Tetragonal ZrV5Sn2 from first principles

ZrV5Sn2 was derived from TiV5Sn2 (P-4m2) by replacing Ti by Zr.

r2SCAN: meta-GGA DFT (our DFT code), gave the structure
HSE06: hybrid DFT (our DFT code), at the r2SCAN geometry
PBEsol: plane-wave DFT (our DFT code), relaxed for itself
PET-OMat-S: machine-learned potential, relaxed for itself

Computing times, on virtual CPUs of a shared Intel Xeon server
Method | k-points | One run
r2SCAN (our DFT code) | 8×8×8 | 2.6 min on 1 CPU
r2SCAN (VASP) | 8×8×8 | not given
PBEsol (our DFT code) | 8×8×8 | 96 s on 1 CPU
r2SCAN+SOC (our DFT code) | 8×8×8 | 3.4 min on 2 CPUs
HSE06 (our DFT code) | 7×7×7 | 1.9 min on 6 CPUs
PET-OMat-S | n/a | under 1 s on 1 CPU
One run is the wall time to compute the 8-atom cell from scratch, at fixed geometry with those k-points, plus any analysis of its bands, orbitals and charges, which differs between methods.

HSE06 tends to make a metal's bands too wide and its moments too large, so a GGA is often nearer to measurement. The density of states is a broadened average over interpolated bands, and can be 20% or more from the value at the Fermi level itself.

Tetragonal, P-4m2 (No. 115), with a = 5.150 Å, c = 4.905 Å
Zr 1a (0, 0, 0)
V 1d (0, 0, 1/2), 4k (1/2, 0.274, 0.237)
Sn 2g (0, 1/2, 0.273)

Property | r2SCAN | HSE06 | PBEsol | PET-OMat-S
Formation energy (eV/atom) | −0.065 | n/a | −0.085 | −0.039
Volume per atom (Å³) | 16.26 | n/a | 15.89 | 16.53
Bulk modulus (GPa) | n/a | n/a | n/a | 123
Density of states at E_F (states/eV per atom) | 1.01 | 0.71 | 1.15 | n/a
Highest phonon at Γ (cm⁻¹) | n/a | n/a | 280 | 281

It has no band gap in r2SCAN, and the states at the Fermi level are mainly V d. It has none in HSE06 either.

At 0 K, PBEsol finds an imaginary vibration in a supercell of 96 atoms, which may only come from too few k-points.